Computed properties of Co2Ni3Cu (P4/mmm)

This crystal was built from Co2Pt3Cu (P4/mmm) by replacing Pt by Ni.

PBEsol: plane-wave DFT (our DFT code), gave the structure
HISS: hybrid DFT (our DFT code), relaxed for itself
MACE-MPA-0: machine-learned potential, relaxed for itself
mBEEF: meta-GGA DFT (VASP), at the PBEsol geometry

Computing times, on virtual CPUs of a shared AMD EPYC server
Method | k-points | One run
PBEsol (our DFT code) | 14×14×3 | 50 s on 1 CPU
mBEEF (VASP) | 14×14×3 | not given
r2SCAN (our DFT code) | 14×14×3 | 48 s on 1 CPU
HSE06 (our DFT code) | 11×11×3 | 73 s on 8 CPUs
HISS (our DFT code) | 11×11×3 | 44 s on 8 CPUs
MACE-MPA-0 | n/a | under 1 s on 1 CPU
PBEsol+DMFT (w2dynamics) | 22×22×6 | not given
One run is the wall time to compute the 6-atom cell from scratch, at fixed geometry with those k-points, plus any analysis of its bands, orbitals and charges, which differs between methods. DMFT's k-points and times are for primitive cells, which can have fewer atoms, and one run covers its bands and all the iterations of its loop.

HISS tends to make a metal's bands too wide and its moments too large, so a GGA is often nearer to measurement. HISS is a doubly range-separated hybrid on PBE, with exact exchange only at middle range. mBEEF is a meta-GGA that was fitted to molecules, solids and adsorption together. The density of states is a broadened average over interpolated bands, and can be 20% or more from the value at the Fermi level itself. The spins were started parallel, and another order may lie lower. A review of the runs doubts the density of states and spin moment per atom from mBEEF (VASP), as the run may have ended in a false, metastable or unconverged electronic or spin state.

Formation energy (eV/atom): PBEsol gives 0.007, MACE-MPA-0 gives 0.001
Spin moment per atom (μB): PBEsol gives 0.84, HISS gives 1.12, mBEEF gives 0.96
Volume per atom (Å³): PBEsol gives 10.53, MACE-MPA-0 gives 11.13
Bulk modulus (GPa): PBEsol gives 222, MACE-MPA-0 gives 198
Density of states at E_F (states/eV per atom): PBEsol gives 0.88, HISS gives 0.31, mBEEF gives 0.82
Shear modulus (GPa): PBEsol gives 109, MACE-MPA-0 gives 100
Debye temperature from elasticity (K): PBEsol gives 516, MACE-MPA-0 gives 498
Highest phonon at Γ (cm⁻¹): PBEsol gives 293, MACE-MPA-0 gives 252

It has no band gap in PBEsol, and the states at the Fermi level are mainly Co d and Ni d. It has none in HISS either. Dynamical mean-field theory (PBEsol+DMFT in w2dynamics; U = 7.3 eV and J = 0.88 eV on Co d; U = 8.5 eV and J = 0.93 eV on Ni d) describes the paramagnet at 600 K. Such results depend on U and J. The paramagnet is a metal whose quasiparticles are damped, so its mass enhancement is rough. It has a mass enhancement of 2.4 and unscreened d moments of up to 1.1 μB.

At 0 K, PBEsol finds no imaginary vibration at the zone centre.

Tetragonal, P4/mmm (No. 123), with a = 2.453 Å, c = 10.505 Å
Co 2g (0, 0, 0.1674)
Cu 1b (0, 0, 1/2)
Ni 1c (1/2, 1/2, 0), 2h (1/2, 1/2, 0.3281)